Relaxed structures: BeSe

In BeSe, every Be atom was replaced by Zn or Hg. Each began in the structure of BeSe, and the atoms and the lattice relaxed within its symmetry.

BeSe (F-43m), relaxed in MS2 (GPAW):
{"group": "F-43m", "cell": {"a": 5.147}, "sites": [["Be", "4a", 0, 0, 0], ["Se", "4c", 0.25, 0.25, 0.25]]}
